Relaxed structures: PbS

In PbS, a fraction x of the Pb atoms was replaced by Cd. Every composition used one cell of 12 atoms with 6 of these sites, and the atoms and the lattice relaxed.

PbS (Fm-3m), relaxed in HSE06 (our DFT code):
{"group": "Fm-3m", "cell": {"a": 5.969}, "sites": [["Pb", "4b", 0, 0, 0.5], ["S", "4a", 0, 0, 0]]}

PbS (started in Fm-3m), relaxed in AM05 (VASP):
{"group": "R-3m", "cell": {"a": 4.181, "c": 10.24}, "sites": [["Pb", "3b", 0, 0, 0.5], ["S", "3a", 0, 0, 0]]}

PbS (Fm-3m), relaxed in SCAN+rVV10 (VASP):
{"group": "Fm-3m", "cell": {"a": 5.936}, "sites": [["Pb", "4b", 0, 0, 0.5], ["S", "4a", 0, 0, 0]]}

PbS (started in Fm-3m), relaxed in rev-vdW-DF2 (CP2K):
{"group": "R-3m", "cell": {"a": 4.255, "c": 10.425}, "sites": [["Pb", "3a", 0, 0, 0], ["S", "3b", 0, 0, 0.5]]}

CdPb5S6 (C2/m), relaxed in HSE06 (our DFT code):
{"group": "C2/m", "cell": {"a": 7.24, "b": 12.44, "c": 7.241, "beta": 109.6}, "sites": [["Cd", "2d", 0, 0.5, 0.5], ["Pb", "2a", 0, 0, 0], ["Pb", "4g", 0, 0.3374, 0], ["Pb", "4h", 0, 0.1701, 0.5], ["S", "4i", 0.2355, 0.5, 0.2462], ["S", "8j", 0.233, 0.3437, 0.7334]]}

CdPbS2 (C2/m), unstable to distortion according to a learned potential, relaxed in HSE06 (our DFT code):
{"group": "C2/m", "cell": {"a": 6.975, "b": 12.247, "c": 6.916, "beta": 107.66}, "sites": [["Cd", "2a", 0, 0, 0], ["Cd", "4h", 0, 0.1633, 0.5], ["Pb", "2d", 0, 0.5, 0.5], ["Pb", "4g", 0, 0.3319, 0], ["S", "4i", 0.2141, 0, 0.7469], ["S", "8j", 0.2376, 0.169, 0.2621]]}

CdPbS2 (C2/m), unstable to distortion according to a learned potential, relaxed in PBEsol (our DFT code):
{"group": "C2/m", "cell": {"a": 6.902, "b": 12.081, "c": 6.855, "beta": 107.92}, "sites": [["Cd", "2a", 0, 0, 0], ["Cd", "4h", 0, 0.1665, 0.5], ["Pb", "2d", 0, 0.5, 0.5], ["Pb", "4g", 0, 0.3345, 0], ["S", "4i", 0.2123, 0, 0.7446], ["S", "8j", 0.238, 0.1692, 0.262]]}

CdPbS2 (C2/m), unstable to distortion according to a learned potential, relaxed in r2SCAN (our DFT code):
{"group": "C2/m", "cell": {"a": 6.987, "b": 12.228, "c": 6.922, "beta": 107.79}, "sites": [["Cd", "2a", 0, 0, 0], ["Cd", "4h", 0, 0.1647, 0.5], ["Pb", "2d", 0, 0.5, 0.5], ["Pb", "4g", 0, 0.3329, 0], ["S", "4i", 0.2131, 0, 0.7458], ["S", "8j", 0.2378, 0.1691, 0.262]]}

CdPbS2 (C2/m), unstable to distortion according to a learned potential, relaxed in AM05 (VASP):
{"group": "C2/m", "cell": {"a": 6.912, "b": 12.127, "c": 6.873, "beta": 107.87}, "sites": [["Cd", "2c", 0, 0, 0.5], ["Cd", "4g", 0, 0.166, 0], ["Pb", "2b", 0, 0.5, 0], ["Pb", "4h", 0, 0.334, 0.5], ["S", "4i", 0.2142, 0, 0.2457], ["S", "8j", 0.2384, 0.1691, 0.7619]]}

CdPbS2 (C2/m), unstable to distortion according to a learned potential, relaxed in SCAN+rVV10 (VASP):
{"group": "C2/m", "cell": {"a": 6.96, "b": 12.13, "c": 6.894, "beta": 107.91}, "sites": [["Cd", "2c", 0, 0, 0.5], ["Cd", "4g", 0, 0.1647, 0], ["Pb", "2b", 0, 0.5, 0], ["Pb", "4h", 0, 0.3332, 0.5], ["S", "4i", 0.2128, 0, 0.2444], ["S", "8j", 0.2381, 0.1693, 0.7612]]}

CdPbS2 (C2/m), unstable to distortion according to a learned potential, relaxed in r2SCAN+rVV10 (our DFT code):
{"group": "C2/m", "cell": {"a": 6.955, "b": 12.148, "c": 6.891, "beta": 107.91}, "sites": [["Cd", "2c", 0, 0, 0.5], ["Cd", "4g", 0, 0.1659, 0], ["Pb", "2b", 0, 0.5, 0], ["Pb", "4h", 0, 0.334, 0.5], ["S", "4i", 0.2129, 0, 0.2448], ["S", "8j", 0.2378, 0.1691, 0.7615]]}

CdPbS2 (C2/m), unstable to distortion according to a learned potential, relaxed in rev-vdW-DF2 (CP2K):
{"group": "C2/m", "cell": {"a": 7.043, "b": 12.321, "c": 7.001, "beta": 108.12}, "sites": [["Cd", "2a", 0, 0, 0], ["Cd", "4h", 0, 0.1663, 0.5], ["Pb", "2d", 0, 0.5, 0.5], ["Pb", "4g", 0, 0.3337, 0], ["S", "4i", 0.2122, 0, 0.7447], ["S", "8j", 0.2384, 0.1692, 0.2621]]}

Cd5PbS6 (C2/m), relaxed in PBEsol (our DFT code):
{"group": "C2/m", "cell": {"a": 6.704, "b": 11.632, "c": 6.705, "beta": 109.2}, "sites": [["Cd", "2d", 0, 0.5, 0.5], ["Cd", "4g", 0, 0.3317, 0], ["Cd", "4h", 0, 0.1645, 0.5], ["Pb", "2a", 0, 0, 0], ["S", "4i", 0.24, 0.5, 0.2637], ["S", "8j", 0.2373, 0.325, 0.7448]]}

Cd5PbS6 (C2/m), relaxed in r2SCAN (our DFT code):
{"group": "C2/m", "cell": {"a": 6.779, "b": 11.768, "c": 6.776, "beta": 109.23}, "sites": [["Cd", "2a", 0, 0, 0], ["Cd", "4g", 0, 0.3347, 0], ["Cd", "4h", 0, 0.1683, 0.5], ["Pb", "2d", 0, 0.5, 0.5], ["S", "4i", 0.2407, 0, 0.7646], ["S", "8j", 0.2372, 0.1749, 0.2455]]}

CdS (started in Fm-3m), relaxed in SCAN+rVV10 (VASP):
{"group": "C2/m", "cell": {"a": 6.649, "b": 3.845, "c": 3.836, "beta": 125.21}, "sites": [["Cd", "2c", 0, 0, 0.5], ["S", "2b", 0, 0.5, 0]]}

CdS (Fm-3m), relaxed in r2SCAN+rVV10 (our DFT code):
{"group": "Fm-3m", "cell": {"a": 5.428}, "sites": [["Cd", "4a", 0, 0, 0], ["S", "4b", 0, 0, 0.5]]}

CdS (Fm-3m), relaxed in rev-vdW-DF2 (CP2K):
{"group": "Fm-3m", "cell": {"a": 5.508}, "sites": [["Cd", "4a", 0, 0, 0], ["S", "4b", 0, 0, 0.5]]}
